HfTiAsP (P63mc)

This crystal was built from HfZrAsP (P63mc) by replacing Zr by Ti.

The geometry is from r2SCAN (our DFT code, 500 eV cutoff) under symmetry constraints. Values from PBEsol (our DFT code) follow a separate relaxation.

Computing times, on virtual CPUs of a shared AMD EPYC server
Method | k-points | One run
r2SCAN (our DFT code) | 11×11×3 | 61 s on 1 CPU
PBEsol (our DFT code) | 11×11×3 | 40 s on 1 CPU
MS2 (VASP) | 11×11×3 | not given
HSE06 (our DFT code) | 9×9×3 | 48 s on 6 CPUs
PBEsol+DMFT (w2dynamics) | 12×12×4 | not given
One run is the wall time to compute the 8-atom cell from scratch, at fixed geometry with those k-points, plus any analysis of its bands, orbitals and charges, which differs between methods. DMFT's k-points and times are for primitive cells, which can have fewer atoms, and one run covers its bands and all the iterations of its loop.

The formation energy's elemental references include orthorhombic P. The resistivity is only the part that phonons cause in a perfect, ordered crystal, by the Boltzmann equation with harmonic phonons and no thermal expansion. In tests, half of 74 compounds measured 1.1 to 2 times r2SCAN's value, or 1.2 to 2.1 times PBEsol's, in part from their defects. A quarter measured more, carbides often several times as much, and a few about a third less than was computed. Spin-orbit coupling is left out, and can matter with Hf: in tests with Ta, W, Re, Ir and Pt, leaving it out put the resistivity 4 to 36% low. The mean over directions is the inverse of the mean conductivity, and is near a polycrystal's value.

The crystal is hexagonal (P63mc). Its primitive cell in extended XYZ format, in Å:
8
Lattice="3.6415 0 0 -1.8207 3.1536 0 0 0 12.194" pbc="T T T"
P 0 0 4.655
P 0 0 10.752
As 0 2.102 7.857
As 1.821 1.051 1.76
Ti 0 2.102 3.383
Ti 1.821 1.051 9.48
Hf 0 2.102 0.01
Hf 1.821 1.051 6.108

Property | Method and value
Formation energy (eV/atom) | r2SCAN gives −1.300, PBEsol gives −1.230
Volume per atom (Å³) | r2SCAN gives 17.50, PBEsol gives 17.02
Resistivity from phonons at 300 K (mean over directions), in μΩ cm | r2SCAN gives 30.6, PBEsol gives 27.4
Bulk modulus (GPa) | PBEsol gives 142

It has no band gap in r2SCAN, and the states at the Fermi level are mainly Ti d and Hf d. It has none in HSE06 either. Dynamical mean-field theory (PBEsol+DMFT in w2dynamics; U = 3.7 eV and J = 0.57 eV on Ti d; a static U of 2 eV on As p and 2 eV on P p) describes the paramagnet at 600 K. Such results depend on U and J, and some true Mott insulators stay metals. The paramagnet is a Fermi liquid. It has a mass enhancement of 1.1 and no large unscreened d moment.

At 0 K, r2SCAN finds no imaginary vibration in a supercell of 256 atoms.